Relaxed structures: HfNb6Mo2

The outermost plane of Nb on both faces of a (001) film of HfNb6Mo2 was replaced by Ti, V or Ta. The film has 9 atoms in its cell. They relaxed, at the in-plane lattice that an earlier step gave it.

A (001) film of HfNb6Mo2, about 9 Å thick (on the ordered crystal's own axes), relaxed in PBEsol:
9
Lattice="5.4469 0.0001 0 -0.9631 3.0925 0 0 0 21.1417" pbc="T T F"
Nb 4.916 1.531 6.678
Nb 2.339 2.425 7.501
Mo 0.774 0.241 8.441
Nb 3.818 1.189 9.48
Hf 1.24 2.082 10.571
Nb 4.108 2.976 11.662
Mo 2.669 0.831 12.7
Nb 0.141 1.74 13.64
Nb 3.01 2.634 14.463

A (001) film of HfNb6Mo2, about 9 Å thick (on the ordered crystal's own axes), relaxed in r2SCAN:
9
Lattice="5.4469 0.0001 0 -0.9631 3.0925 0 0 0 21.1417" pbc="T T F"
Nb 4.911 1.53 6.616
Nb 2.329 2.422 7.45
Mo 0.776 0.242 8.4
Nb 3.827 1.192 9.46
Hf 1.24 2.082 10.571
Nb 4.099 2.973 11.681
Mo 2.667 0.831 12.742
Nb 0.151 1.743 13.692
Nb 3.016 2.635 14.526

A (001) film of HfNb6Mo2, about 9 Å thick (on the ordered crystal's own axes), with Ti for the outermost Nb, relaxed in PBEsol:
9
Lattice="5.4469 0.0001 0 -0.9631 3.0925 0 0 0 20.7848" pbc="T T F"
Ti 4.888 1.522 6.539
Nb 2.29 2.409 7.363
Mo 0.758 0.236 8.27
Nb 3.821 1.19 9.294
Hf 1.24 2.082 10.392
Nb 4.105 2.975 11.491
Mo 2.685 0.836 12.515
Nb 0.19 1.755 13.422
Ti 3.038 2.643 14.246

A (001) film of HfNb6Mo2, about 9 Å thick (on the ordered crystal's own axes), with Ti for the outermost Nb, relaxed in r2SCAN:
9
Lattice="5.4469 0.0001 0 -0.9631 3.0925 0 0 0 20.7848" pbc="T T F"
Ti 4.847 1.51 6.473
Nb 2.251 2.397 7.302
Mo 0.739 0.23 8.229
Nb 3.823 1.191 9.271
Hf 1.24 2.082 10.392
Nb 4.103 2.974 11.514
Mo 2.704 0.842 12.556
Nb 0.229 1.768 13.483
Ti 3.079 2.655 14.312

A (001) film of HfNb6Mo2, about 9 Å thick (on the ordered crystal's own axes), with V for the outermost Nb, relaxed in PBEsol:
9
Lattice="5.4469 0.0001 0 -0.9631 3.0925 0 0 0 20.7848" pbc="T T F"
V 4.933 1.536 6.672
Nb 2.384 2.439 7.329
Mo 0.772 0.24 8.26
Nb 3.805 1.185 9.31
Hf 1.24 2.082 10.392
Nb 4.121 2.98 11.475
Mo 2.671 0.832 12.525
Nb 0.095 1.726 13.456
V 2.994 2.629 14.113

A (001) film of HfNb6Mo2, about 9 Å thick (on the ordered crystal's own axes), with V for the outermost Nb, relaxed in r2SCAN:
9
Lattice="5.4469 0.0001 0 -0.9631 3.0925 0 0 0 20.7848" pbc="T T F"
V 4.943 1.539 6.618
Nb 2.387 2.44 7.272
Mo 0.776 0.242 8.22
Nb 3.813 1.187 9.291
Hf 1.24 2.082 10.392
Nb 4.114 2.978 11.494
Mo 2.667 0.83 12.565
Nb 0.093 1.725 13.513
V 2.984 2.626 14.167

A (001) film of HfNb6Mo2, about 9 Å thick (on the ordered crystal's own axes), with Ta for the outermost Nb, relaxed in PBEsol:
9
Lattice="5.4469 0.0001 0 -0.9631 3.0925 0 0 0 20.7848" pbc="T T F"
Ta 4.902 1.527 6.508
Nb 2.33 2.422 7.308
Mo 0.776 0.242 8.272
Nb 3.822 1.19 9.299
Hf 1.24 2.082 10.392
Nb 4.105 2.975 11.486
Mo 2.667 0.831 12.513
Nb 0.15 1.743 13.477
Ta 3.025 2.638 14.277

A (001) film of HfNb6Mo2, about 9 Å thick (on the ordered crystal's own axes), with Ta for the outermost Nb, relaxed in r2SCAN:
9
Lattice="5.4469 0.0001 0 -0.9631 3.0925 0 0 0 20.7848" pbc="T T F"
Ta 4.898 1.526 6.451
Nb 2.32 2.419 7.251
Mo 0.776 0.242 8.231
Nb 3.83 1.193 9.277
Hf 1.24 2.082 10.392
Nb 4.096 2.972 11.508
Mo 2.667 0.831 12.554
Nb 0.16 1.746 13.533
Ta 3.028 2.639 14.334
